Relaxed structures: Zr3HfO8

In Zr3HfO8, every Hf atom was replaced by Si or Nb. Each began in the structure of Zr3HfO8, and the atoms and the lattice relaxed within its symmetry.

Zr3NbO8 (Pmmm), unstable to distortion according to a learned potential, relaxed in PBEsol (VASP):
{"group": "Pmmm", "cell": {"a": 3.569, "b": 5.023, "c": 7.133}, "sites": [["Nb", "1h", 0.5, 0.5, 0.5], ["O", "2m", 0, 0.2487, 0], ["O", "2n", 0, 0.2583, 0.5], ["O", "4v", 0.5, 0.2522, 0.2537], ["Zr", "1f", 0.5, 0.5, 0], ["Zr", "2q", 0, 0, 0.252]]}
